Relaxed structures: Sr2Ag2PAs

In Sr2Ag2PAs, a fraction x of the Sr atoms was replaced by Ba. Every composition used one cell of 12 atoms with 4 of these sites, and the atoms and the lattice relaxed.

Sr2Ag2PAs (Amm2), relaxed in r2SCAN:
{"group": "Amm2", "cell": {"a": 8.347, "b": 4.475, "c": 7.749}, "sites": [["Ag", "2a", 0, 0, 0.6667], ["Ag", "2b", 0.5, 0, 0.3333], ["As", "2b", 0.5, 0, 0.6666], ["P", "2a", 0, 0, 0.3334], ["Sr", "4c", 0.2467, 0, 0]]}

Sr2Ag2PAs (Amm2), relaxed in PBEsol:
{"group": "Amm2", "cell": {"a": 8.253, "b": 4.424, "c": 7.658}, "sites": [["Ag", "2a", 0, 0, 0.6667], ["Ag", "2b", 0.5, 0, 0.3332], ["As", "2b", 0.5, 0, 0.6667], ["P", "2a", 0, 0, 0.3334], ["Sr", "4c", 0.2464, 0, 0]]}

Sr2Ag2PAs (Amm2), relaxed in HISS:
{"group": "Amm2", "cell": {"a": 8.338, "b": 4.478, "c": 7.755}, "sites": [["Ag", "2a", 0, 0, 0.6667], ["Ag", "2b", 0.5, 0, 0.3333], ["As", "2b", 0.5, 0, 0.6667], ["P", "2a", 0, 0, 0.3332], ["Sr", "4c", 0.2465, 0, 0]]}

BaSr3Ag4P2As2 (Cm), relaxed in PBEsol:
{"group": "Cm", "cell": {"a": 18.487, "b": 4.444, "c": 7.697, "beta": 114.57}, "sites": [["Ag", "2a", 0.2537, 0, 0.588], ["Ag", "2a", 0.2548, 0.5, 0.0868], ["Ag", "2a", 0.4953, 0, 0.1642], ["Ag", "2a", 0.4964, 0.5, 0.6612], ["As", "2a", 0.252, 0, 0.9169], ["As", "2a", 0.253, 0.5, 0.4215], ["Ba", "2a", 0.1231, 0, 0.1231], ["P", "2a", 0.4969, 0, 0.8279], ["P", "2a", 0.498, 0.5, 0.3336], ["Sr", "2a", 0.1232, 0.5, 0.6233], ["Sr", "2a", 0.3767, 0.5, 0.8747], ["Sr", "2a", 0.3768, 0, 0.3788]]}

BaSrAg2PAs (Imm2), relaxed in PBEsol:
{"group": "Imm2", "cell": {"a": 4.463, "b": 17.137, "c": 7.734}, "sites": [["Ag", "2a", 0, 0, 0.3307], ["Ag", "2b", 0, 0.5, 0.3356], ["Ag", "4d", 0, 0.2508, 0.6671], ["As", "2a", 0, 0, 0.6708], ["As", "2b", 0, 0.5, 0.6633], ["Ba", "4d", 0, 0.3731, 0.0007], ["P", "4d", 0, 0.2519, 0.3343], ["Sr", "4d", 0, 0.1266, 0.9977]]}

BaSrAg2PAs (Imm2), relaxed in HISS:
{"group": "Imm2", "cell": {"a": 4.522, "b": 17.321, "c": 7.845}, "sites": [["Ag", "2a", 0, 0, 0.3359], ["Ag", "2b", 0, 0.5, 0.3304], ["Ag", "4d", 0, 0.2489, 0.6671], ["As", "2a", 0, 0, 0.6634], ["As", "2b", 0, 0.5, 0.6708], ["Ba", "4d", 0, 0.127, 0.0013], ["P", "4d", 0, 0.2479, 0.3344], ["Sr", "4d", 0, 0.3735, 0.9969]]}

Ba3SrAg4P2As2 (Cm), relaxed in PBEsol:
{"group": "Cm", "cell": {"a": 19.06, "b": 4.482, "c": 7.765, "beta": 114.04}, "sites": [["Ag", "2a", 0.0032, 0.5, 0.1726], ["Ag", "2a", 0.0038, 0, 0.6685], ["Ag", "2a", 0.2461, 0, 0.5804], ["Ag", "2a", 0.2467, 0.5, 0.0785], ["As", "2a", 0.2467, 0, 0.9112], ["As", "2a", 0.249, 0.5, 0.4174], ["Ba", "2a", 0.1231, 0, 0.1231], ["Ba", "2a", 0.3768, 0, 0.3776], ["Ba", "2a", 0.3769, 0.5, 0.876], ["P", "2a", 0.0011, 0.5, 0.832], ["P", "2a", 0.0032, 0, 0.3392], ["Sr", "2a", 0.1234, 0.5, 0.6235]]}

Ba2Ag2PAs (Amm2), relaxed in r2SCAN:
{"group": "Amm2", "cell": {"a": 8.972, "b": 4.568, "c": 7.911}, "sites": [["Ag", "2a", 0, 0, 0.6667], ["Ag", "2b", 0.5, 0, 0.3333], ["As", "2b", 0.5, 0, 0.6666], ["Ba", "4c", 0.2467, 0, 0], ["P", "2a", 0, 0, 0.3334]]}

Ba2Ag2PAs (Amm2), relaxed in PBEsol:
{"group": "Amm2", "cell": {"a": 8.85, "b": 4.501, "c": 7.794}, "sites": [["Ag", "2a", 0, 0, 0.6667], ["Ag", "2b", 0.5, 0, 0.3332], ["As", "2b", 0.5, 0, 0.6666], ["Ba", "4c", 0.2464, 0, 0], ["P", "2a", 0, 0, 0.3334]]}

Ba2Ag2PAs (Amm2), relaxed in HISS:
{"group": "Amm2", "cell": {"a": 8.945, "b": 4.568, "c": 7.912}, "sites": [["Ag", "2a", 0, 0, 0.3333], ["Ag", "2b", 0.5, 0, 0.6667], ["As", "2b", 0.5, 0, 0.3333], ["Ba", "4c", 0.2465, 0, 0], ["P", "2a", 0, 0, 0.6667]]}
